Computed properties of BaMnPtO6 (P312)

The starting structure is a calculated one from the Alexandria database (agm005092707).

r2SCAN: meta-GGA DFT (our DFT code), gave the structure
HSE06: hybrid DFT (our DFT code), at the r2SCAN geometry
PBEsol: plane-wave DFT (our DFT code), relaxed for itself

Computing times, on virtual CPUs of a shared AMD EPYC server
Method | k-points | One run
r2SCAN (our DFT code) | 6×6×5 | 80 s on 1 CPU
r2SCAN (VASP) | 6×6×5 | not given
PBEsol (our DFT code) | 6×6×5 | 62 s on 1 CPU
r2SCAN+rVV10 (our DFT code) | 6×6×5 | 48 s on 1 CPU
TASK (VASP) | 6×6×5 | not given
HISS (our DFT code) | 3×3×3 | 85 s on 1 CPU
HSE06 (our DFT code) | 3×3×3 | 60 s on 1 CPU
One run is the wall time to compute the 9-atom cell from scratch, at fixed geometry with those k-points, plus any analysis of its bands, orbitals and charges, which differs between methods.

Spin-orbit coupling is left out of the properties listed below, though the crystal holds Pt. The formation energy's elemental references include antiferromagnetic fcc Mn. Bulk BaMnPtO6 was computed with parallel spins. At its relaxed geometry under PBEsol, the lower of two antiparallel starts ends within 15 meV per magnetic atom, so the true order is left open. That test may not hold for r2SCAN, which finds much larger moments.

The crystal is trigonal (P312). Its primitive cell in fractional coordinates:
a, b, c = 5.12, 5.12, 5.711 Å; α, β, γ = 90°, 90°, 120°
O 0.0114 0.3929 0.6866
O 0.6071 0.6185 0.6866
O 0.3815 0.9886 0.6866
O 0.6071 0.9886 0.3134
O 0.3815 0.3929 0.3134
O 0.0114 0.6185 0.3134
Mn 0.3333 0.6667 0.5
Ba 0 0 0
Pt 0.6667 0.3333 0.5

At 0 K, PBEsol finds no imaginary vibration at the zone centre.

Method | Band gap (eV) | Formation energy (eV/atom) | Spin moment per atom (μB) | Volume per atom (Å³)
r2SCAN | 0.15 | −1.608 | 0.11 | 14.41
HSE06 | 1.04 | n/a | 0.11 | n/a
PBEsol | 0.00 | −1.517 | 0.11 | 14.07

The r2SCAN gap is so narrow that the bands may be crossed or inverted. The hybrid HISS in our DFT code disagrees on the band gap, giving 1.52 eV.